Relaxed structures: Ca2CuFeO3S

Films of Ca2CuFeO3S with (100) faces were cut to different thicknesses. Each has the bulk's composition, and bare surfaces. The in-plane lattice was held at the bulk's, and all atoms relaxed.

Ca2CuFeO3S (P4/nmm), spin-polarized, relaxed in PBEsol:
{"group": "P4/nmm", "origin": 2, "cell": {"a": 3.746, "c": 14.779}, "sites": [["Ca", "2c", 0.25, 0.25, 0.5847], ["Ca", "2c", 0.25, 0.25, 0.8106], ["Cu", "2a", 0.25, 0.75, 0], ["Fe", "2c", 0.25, 0.25, 0.3039], ["O", "2c", 0.25, 0.25, 0.4351], ["O", "4f", 0.25, 0.75, 0.2883], ["S", "2c", 0.25, 0.25, 0.098]]}

Ca2CuFeO3S (P4/nmm), spin-polarized, relaxed in r2SCAN:
{"group": "P4/nmm", "origin": 2, "cell": {"a": 3.818, "c": 14.859}, "sites": [["Ca", "2c", 0.25, 0.25, 0.5869], ["Ca", "2c", 0.25, 0.25, 0.8101], ["Cu", "2a", 0.25, 0.75, 0], ["Fe", "2c", 0.25, 0.25, 0.3094], ["O", "2c", 0.25, 0.25, 0.4367], ["O", "4f", 0.25, 0.75, 0.2885], ["S", "2c", 0.25, 0.25, 0.0972]]}

The (100) surface of Ca2CuFeO3S (P4/nmm), 3.7 Å film, spin-polarized, relaxed in PBEsol:
16
Lattice="3.746 0 0 0 14.7786 0 0 0 14.873" pbc="T T F"
O 1.873 4.906 5.133
Fe 0 5.284 5.407
S 0 0.883 5.916
Ca 1.873 3.018 6.412
O 0 6.873 6.361
Cu 1.873 0.1 6.74
O 0 4.23 7.09
Ca 1.873 5.991 7.447
Ca 0 8.788 7.426
O 1.873 10.549 7.783
Cu 0 14.679 8.133
O 1.873 7.905 8.512
Ca 0 11.761 8.461
S 1.873 13.896 8.957
Fe 1.873 9.494 9.466
O 0 9.873 9.74

The (100) surface of Ca2CuFeO3S (P4/nmm), 5.6 Å film, spin-polarized, relaxed in PBEsol:
24
Lattice="3.746 0 0 0 14.7786 0 0 0 16.7459" pbc="T T F"
S 0 0.882 6.196
O 1.873 10.539 6.388
O 1.873 4.382 6.48
Fe 0 4.71 6.566
Ca 0 11.949 6.577
O 0 6.528 6.831
Ca 0 8.703 6.8
Cu 1.873 14.727 6.845
Cu 0 0.479 8.373
Ca 1.873 2.84 8.373
O 0 4.05 8.373
Ca 1.873 6.2 8.373
O 1.873 8.44 8.373
Fe 1.873 10.44 8.373
O 0 10.469 8.373
S 1.873 13.02 8.373
O 0 6.528 9.915
Ca 0 8.703 9.946
Cu 1.873 14.727 9.901
Fe 0 4.71 10.18
Ca 0 11.949 10.169
O 1.873 4.382 10.266
O 1.873 10.539 10.358
S 0 0.882 10.55

The (100) surface of Ca2CuFeO3S (P4/nmm), 7.5 Å film, spin-polarized, relaxed in PBEsol:
32
Lattice="3.746 0 0 0 14.7786 0 0 0 18.6189" pbc="T T F"
O 1.873 4.498 6.134
S 0 0.888 6.208
Fe 0 4.897 6.307
O 1.873 10.626 6.669
Ca 0 12.005 6.836
Cu 1.873 14.706 6.809
O 0 6.648 6.872
Ca 0 8.815 7.066
Ca 1.873 2.804 7.749
O 0 4.084 8.085
Ca 1.873 6.206 8.279
Cu 0 0.061 8.433
O 1.873 8.467 8.529
S 1.873 13.2 8.538
Fe 1.873 10.488 8.639
O 0 10.557 8.652
O 1.873 4.222 9.966
Fe 0 4.291 9.98
S 0 1.579 10.081
O 0 6.312 10.09
Cu 1.873 14.718 10.186
Ca 0 8.573 10.34
O 1.873 10.694 10.534
Ca 0 11.974 10.87
Ca 1.873 5.964 11.553
O 1.873 8.13 11.747
Cu 0 0.073 11.81
Ca 1.873 2.773 11.783
O 0 4.153 11.95
Fe 1.873 9.881 12.312
S 1.873 13.89 12.411
O 0 10.28 12.485

The (100) surface of Ca2CuFeO3S (P4/nmm), 7.5 Å film, spin-polarized, relaxed in r2SCAN:
32
Lattice="3.8184 0 0 0 14.8585 0 0 0 18.6189" pbc="T T F"
O 1.909 4.633 6.047
S 0 0.849 6.185
Fe 0 4.993 6.242
O 1.909 10.656 6.625
Ca 0 12.081 6.834
Cu 1.909 14.786 6.802
O 0 6.733 6.866
Ca 0 8.917 7.008
Ca 1.909 2.847 7.664
O 0 4.09 7.947
Ca 1.909 6.268 8.242
Cu 0 0.11 8.425
S 1.909 13.252 8.534
O 1.909 8.537 8.565
Fe 1.909 10.485 8.67
O 0 10.623 8.689
O 1.909 4.235 9.93
Fe 0 4.374 9.949
S 0 1.606 10.085
O 0 6.321 10.054
Cu 1.909 14.749 10.193
Ca 0 8.59 10.377
O 1.909 10.769 10.672
Ca 0 12.012 10.955
Ca 1.909 5.941 11.611
Cu 0 0.072 11.817
Ca 1.909 2.777 11.785
O 1.909 8.125 11.753
O 0 4.202 11.994
Fe 1.909 9.866 12.377
S 1.909 14.01 12.434
O 0 10.225 12.572

The (100) surface of Ca2CuFeO3S (P4/nmm), 9.4 Å film, spin-polarized, relaxed in PBEsol:
40
Lattice="3.746 0 0 0 14.7786 0 0 0 20.4919" pbc="T T F"
S 0 0.993 6.252
O 1.873 4.344 6.378
Fe 0 4.738 6.532
O 1.873 10.575 6.455
Ca 0 11.953 6.605
Cu 1.873 -0.001 6.761
O 0 6.513 6.995
Ca 0 8.668 6.976
Ca 1.873 2.767 8.101
Cu 0 0.124 8.415
O 0 4.052 8.361
O 1.873 8.427 8.443
O 0 10.535 8.395
Fe 1.873 10.464 8.389
S 1.873 13.184 8.396
Ca 1.873 6.15 8.475
S 0 1.412 10.246
O 1.873 4.269 10.246
Fe 0 4.386 10.246
O 0 6.382 10.246
Ca 0 8.657 10.246
O 1.873 10.557 10.246
Ca 0 12.046 10.246
Cu 1.873 14.767 10.246
Ca 1.873 6.15 12.016
O 1.873 8.427 12.049
Cu 0 0.124 12.077
O 0 4.052 12.131
O 0 10.535 12.097
Fe 1.873 10.464 12.103
S 1.873 13.184 12.096
Ca 1.873 2.767 12.39
O 0 6.513 13.497
Ca 0 8.668 13.516
Cu 1.873 -0.001 13.731
Ca 0 11.953 13.887
Fe 0 4.738 13.96
O 1.873 10.575 14.037
O 1.873 4.344 14.114
S 0 0.993 14.24

The (100) surface of Ca2CuFeO3S (P4/nmm), 9.4 Å film, spin-polarized, relaxed in r2SCAN:
40
Lattice="3.8184 0 0 0 14.8585 0 0 0 20.4919" pbc="T T F"
S 0 1.055 6.239
O 1.909 4.395 6.387
O 1.909 10.643 6.365
Fe 0 4.738 6.513
Ca 0 12.017 6.565
Cu 1.909 0.065 6.734
Ca 0 8.69 6.891
O 0 6.532 6.952
Ca 1.909 2.789 8.133
O 0 4.078 8.337
Fe 1.909 10.432 8.323
Cu 0 0.145 8.381
Ca 1.909 6.168 8.407
O 1.909 8.449 8.386
O 0 10.546 8.356
S 1.909 13.273 8.356
S 0 1.401 10.246
O 1.909 4.307 10.246
Fe 0 4.492 10.246
O 0 6.422 10.246
Ca 0 8.718 10.246
O 1.909 10.644 10.246
Ca 0 12.07 10.246
Cu 1.909 14.823 10.246
Cu 0 0.145 12.11
Ca 1.909 6.168 12.085
O 1.909 8.449 12.106
O 0 10.546 12.136
S 1.909 13.273 12.136
O 0 4.078 12.155
Fe 1.909 10.432 12.169
Ca 1.909 2.789 12.359
O 0 6.532 13.54
Ca 0 8.69 13.601
Cu 1.909 0.065 13.758
Ca 0 12.017 13.927
Fe 0 4.738 13.979
O 1.909 4.395 14.105
O 1.909 10.643 14.126
S 0 1.055 14.253
